Crystal record: TiFe2Co2Au (Imm2)

TiFe2Co2Au was derived from TiCo4Au (F-43m) by replacing 50% of the Co by Fe in an ordered pattern.

Method
Our DFT code relaxed the cell in r2SCAN, with our DFT code's soft PAW datasets, plane waves to 500 eV, Gaussian smearing of 0.1 eV. A copy was also relaxed with the machine-learned potential MACE-MPA-0.

Computing times, on virtual CPUs of a shared AMD EPYC server
Method | k-points | One run
r2SCAN (our DFT code) | 9×9×9 | 3.3 min on 1 CPU
TM (VASP) | 9×9×9 | not given
r2SCAN+rVV10 (our DFT code) | 9×9×9 | 2.5 min on 1 CPU
MACE-MPA-0 | n/a | under 1 s on 1 CPU
PBEsol+DMFT (w2dynamics) | 10×10×10 | not given
One run is the wall time to compute the 6-atom cell from scratch, at fixed geometry with those k-points, plus any analysis of its bands, orbitals and charges, which differs between methods. DMFT's k-points and times are for primitive cells, which can have fewer atoms, and one run covers its bands and all the iterations of its loop.

r2SCAN tends to overstate a metal's moments. The spins were started parallel, and another order may lie lower.

Properties
Property | Method and value
Formation energy (eV/atom) | MACE-MPA-0 gives −0.164
Volume per atom (Å³) | MACE-MPA-0 gives 13.06
Bulk modulus (GPa) | MACE-MPA-0 gives 181

LDA in the program GPAW has no result, as it didn't converge within the allowed steps. The hybrid HSE06 in our DFT code has no result, as its electronic state failed the program's own checks. Dynamical mean-field theory (PBEsol+DMFT in w2dynamics; U = 7.3 eV and J = 0.88 eV on Co d; U = 6.6 eV and J = 0.82 eV on Fe d; U = 3.7 eV and J = 0.57 eV on Ti d) describes the paramagnet at 600 K. Such results depend on U and J. The paramagnet is a bad metal, in which d electrons of Fe scatter too strongly to form quasiparticles, so it has no mass enhancement. It has unscreened d moments of up to 1.8 μB.

Stability
At 0 K, r2SCAN finds no imaginary vibration at the zone centre. Its r2SCAN energy of mixing from TiCo4Au and TiFe4Au in the F-43m structure is −50 meV/atom.

Structure
The crystal is orthorhombic (Imm2). Its primitive cell in POSCAR format:
TiFe2Co2Au
1.0
0 3.4023 3.4023
3.376 -0.0039 3.4062
3.376 3.4062 -0.0039
Ti Fe Co Au
1 2 2 1
Direct
0.9945 0.0055 0.0055
0.3763 0.8719 0.3754
0.3763 0.3754 0.8719
0.3745 0.3734 0.3734
0.8787 0.3734 0.3734
0.7496 0.7504 0.7504